Relaxed structures: FeCoPd4Ni10

A uniaxial stress strained FeCoPd4Ni10 along [010]. Positive strain is tensile. Indices refer to the conventional cell of the ordered crystal (C2/m). The atoms and the rest of the lattice relaxed, so that the only stress is the imposed one.

FeCoPd4Ni10 (C2/m), spin-polarized, relaxed in PBEsol:
{"group": "C2/m", "cell": {"a": 5.527, "b": 14.991, "c": 5.102, "beta": 117.31}, "sites": [["Co", "2c", 0, 0, 0.5], ["Fe", "2a", 0, 0, 0], ["Ni", "4i", 0.0024, 0.5, 0.2511], ["Ni", "8j", 0.2498, 0.1112, 0.8746], ["Ni", "8j", 0.2499, 0.1112, 0.3759], ["Pd", "8j", 0.0008, 0.2602, 0.7503]]}

FeCoPd4Ni10 (C2/m), -1% uniaxial strain along [010], spin-polarized, relaxed in PBEsol:
{"group": "C2/m", "cell": {"a": 5.548, "b": 14.841, "c": 5.119, "beta": 117.31}, "sites": [["Co", "2c", 0, 0, 0.5], ["Fe", "2a", 0, 0, 0], ["Ni", "4i", 0.0025, 0.5, 0.2512], ["Ni", "8j", 0.2497, 0.111, 0.8746], ["Ni", "8j", 0.2498, 0.111, 0.3758], ["Pd", "8j", 0.0008, 0.2604, 0.7504]]}

FeCoPd4Ni10 (C2/m), -1% uniaxial strain along [010], spin-polarized, relaxed in r2SCAN:
{"group": "C2/m", "cell": {"a": 5.615, "b": 14.873, "c": 5.163, "beta": 117.58}, "sites": [["Co", "2c", 0, 0, 0.5], ["Fe", "2a", 0, 0, 0], ["Ni", "4i", 0.0029, 0.5, 0.2512], ["Ni", "8j", 0.2493, 0.389, 0.6246], ["Ni", "8j", 0.2495, 0.3889, 0.1257], ["Pd", "8j", 0.0008, 0.2605, 0.7504]]}

FeCoPd4Ni10 (C2/m), -0.5% uniaxial strain along [010], spin-polarized, relaxed in PBEsol:
{"group": "C2/m", "cell": {"a": 5.538, "b": 14.916, "c": 5.11, "beta": 117.31}, "sites": [["Co", "2c", 0, 0, 0.5], ["Fe", "2a", 0, 0, 0], ["Ni", "4i", 0.0024, 0.5, 0.2511], ["Ni", "8j", 0.2497, 0.1111, 0.8746], ["Ni", "8j", 0.2498, 0.1111, 0.3758], ["Pd", "8j", 0.0008, 0.2603, 0.7503]]}

FeCoPd4Ni10 (C2/m), -0.5% uniaxial strain along [010], spin-polarized, relaxed in r2SCAN:
{"group": "C2/m", "cell": {"a": 5.604, "b": 14.948, "c": 5.155, "beta": 117.58}, "sites": [["Co", "2c", 0, 0, 0.5], ["Fe", "2a", 0, 0, 0], ["Ni", "4i", 0.0031, 0.5, 0.2513], ["Ni", "8j", 0.2492, 0.3889, 0.6246], ["Ni", "8j", 0.2495, 0.3888, 0.1256], ["Pd", "8j", 0.0008, 0.2604, 0.7503]]}

FeCoPd4Ni10 (C2/m), +0.5% uniaxial strain along [010], spin-polarized, relaxed in PBEsol:
{"group": "C2/m", "cell": {"a": 5.517, "b": 15.066, "c": 5.094, "beta": 117.31}, "sites": [["Co", "2c", 0, 0, 0.5], ["Fe", "2a", 0, 0, 0], ["Ni", "4i", 0.0024, 0.5, 0.2511], ["Ni", "8j", 0.2498, 0.1112, 0.8746], ["Ni", "8j", 0.2499, 0.1112, 0.3759], ["Pd", "8j", 0.0008, 0.2601, 0.7503]]}

FeCoPd4Ni10 (C2/m), +0.5% uniaxial strain along [010], spin-polarized, relaxed in r2SCAN:
{"group": "C2/m", "cell": {"a": 5.583, "b": 15.098, "c": 5.139, "beta": 117.57}, "sites": [["Co", "2c", 0, 0, 0.5], ["Fe", "2a", 0, 0, 0], ["Ni", "4i", 0.0033, 0.5, 0.2514], ["Ni", "8j", 0.2492, 0.3887, 0.6246], ["Ni", "8j", 0.2494, 0.3887, 0.1255], ["Pd", "8j", 0.0008, 0.2602, 0.7503]]}

FeCoPd4Ni10 (C2/m), +1% uniaxial strain along [010], spin-polarized, relaxed in PBEsol:
{"group": "C2/m", "cell": {"a": 5.508, "b": 15.141, "c": 5.086, "beta": 117.31}, "sites": [["Co", "2c", 0, 0, 0.5], ["Fe", "2a", 0, 0, 0], ["Ni", "4i", 0.0024, 0.5, 0.2511], ["Ni", "8j", 0.2498, 0.1113, 0.8747], ["Ni", "8j", 0.2499, 0.1113, 0.376], ["Pd", "8j", 0.0007, 0.26, 0.7503]]}

FeCoPd4Ni10 (C2/m), +1% uniaxial strain along [010], spin-polarized, relaxed in r2SCAN:
{"group": "C2/m", "cell": {"a": 5.572, "b": 15.173, "c": 5.131, "beta": 117.57}, "sites": [["Co", "2c", 0, 0, 0.5], ["Fe", "2a", 0, 0, 0], ["Ni", "4i", 0.0034, 0.5, 0.2514], ["Ni", "8j", 0.2492, 0.3887, 0.6246], ["Ni", "8j", 0.2494, 0.3886, 0.1255], ["Pd", "8j", 0.0007, 0.2601, 0.7503]]}

FeCoPd4Ni10 (C2/m), +1% uniaxial strain along [010], other dimensions held, spin-polarized, relaxed in PBEsol:
{"group": "C2/m", "cell": {"a": 5.527, "b": 15.141, "c": 5.102, "beta": 117.31}, "sites": [["Co", "2c", 0, 0, 0.5], ["Fe", "2a", 0, 0, 0], ["Ni", "4i", 0.0025, 0.5, 0.2511], ["Ni", "8j", 0.2499, 0.1112, 0.8746], ["Ni", "8j", 0.25, 0.1112, 0.376], ["Pd", "8j", 0.0008, 0.2601, 0.7503]]}

FeCoPd4Ni10 (C2/m), +1% uniaxial strain along [010], other dimensions held, spin-polarized, relaxed in r2SCAN:
{"group": "C2/m", "cell": {"a": 5.593, "b": 15.173, "c": 5.146, "beta": 117.57}, "sites": [["Co", "2c", 0, 0, 0.5], ["Fe", "2a", 0, 0, 0], ["Ni", "4i", 0.0033, 0.5, 0.2514], ["Ni", "8j", 0.2491, 0.3887, 0.6246], ["Ni", "8j", 0.2494, 0.3887, 0.1255], ["Pd", "8j", 0.0008, 0.2602, 0.7503]]}
